Relaxed structures: SrMgZnGe2

In SrMgZnGe2, a fraction x of the Sr atoms was replaced by Ca. Every composition used one cell of 10 atoms with 2 of these sites, and the atoms and the lattice relaxed.

SrMgZnGe2 (F222), relaxed in PBEsol (VASP):
{"group": "F222", "cell": {"a": 6.184, "b": 6.187, "c": 11.133}, "sites": [["Ge", "8g", 0, 0, 0.3857], ["Mg", "4d", 0.25, 0.25, 0.75], ["Sr", "4a", 0, 0, 0], ["Zn", "4c", 0.25, 0.25, 0.25]]}

CaMgZnGe2 (F222), relaxed in PBEsol (VASP):
{"group": "F222", "cell": {"a": 5.98, "b": 6.007, "c": 11.251}, "sites": [["Ca", "4a", 0, 0, 0], ["Ge", "8g", 0, 0, 0.3892], ["Mg", "4d", 0.25, 0.25, 0.75], ["Zn", "4c", 0.25, 0.25, 0.25]]}
